Relaxed structures: CsAgO

Biaxial strain was applied to CsAgO in the (001) plane. Positive strain is tensile. The atoms and the rest of the lattice relaxed, so that the only stress is the imposed one.

CsAgO (I4/mmm), -2% biaxial strain in the (001) plane, relaxed in PBE:
{"group": "I4/mmm", "cell": {"a": 10.209, "c": 6.389}, "sites": [["Ag", "8h", 0.1429, 0.1429, 0], ["Cs", "8j", 0, 0.3036, 0.5], ["O", "8i", 0, 0.286, 0]]}

CsAgO (I4/mmm), -1% biaxial strain in the (001) plane, relaxed in PBE:
{"group": "I4/mmm", "cell": {"a": 10.313, "c": 6.344}, "sites": [["Ag", "8h", 0.1419, 0.1419, 0], ["Cs", "8j", 0, 0.3057, 0.5], ["O", "8i", 0, 0.2836, 0]]}

CsAgO (I4/mmm), +1% biaxial strain in the (001) plane, relaxed in PBE:
{"group": "I4/mmm", "cell": {"a": 10.522, "c": 6.251}, "sites": [["Ag", "8h", 0.1398, 0.1398, 0], ["Cs", "8j", 0, 0.3089, 0.5], ["O", "8i", 0, 0.2788, 0]]}

CsAgO (I4/mmm), +2% biaxial strain in the (001) plane, relaxed in PBE:
{"group": "I4/mmm", "cell": {"a": 10.626, "c": 6.203}, "sites": [["Ag", "8h", 0.1387, 0.1387, 0], ["Cs", "8j", 0, 0.3102, 0.5], ["O", "8i", 0, 0.2764, 0]]}

CsAgO (I4/mmm), +2% biaxial strain in the (001) plane, other dimensions held, relaxed in PBE:
{"group": "I4/mmm", "cell": {"a": 10.626, "c": 6.298}, "sites": [["Ag", "8h", 0.1388, 0.1388, 0], ["Cs", "8j", 0, 0.3102, 0.5], ["O", "8i", 0, 0.2767, 0]]}
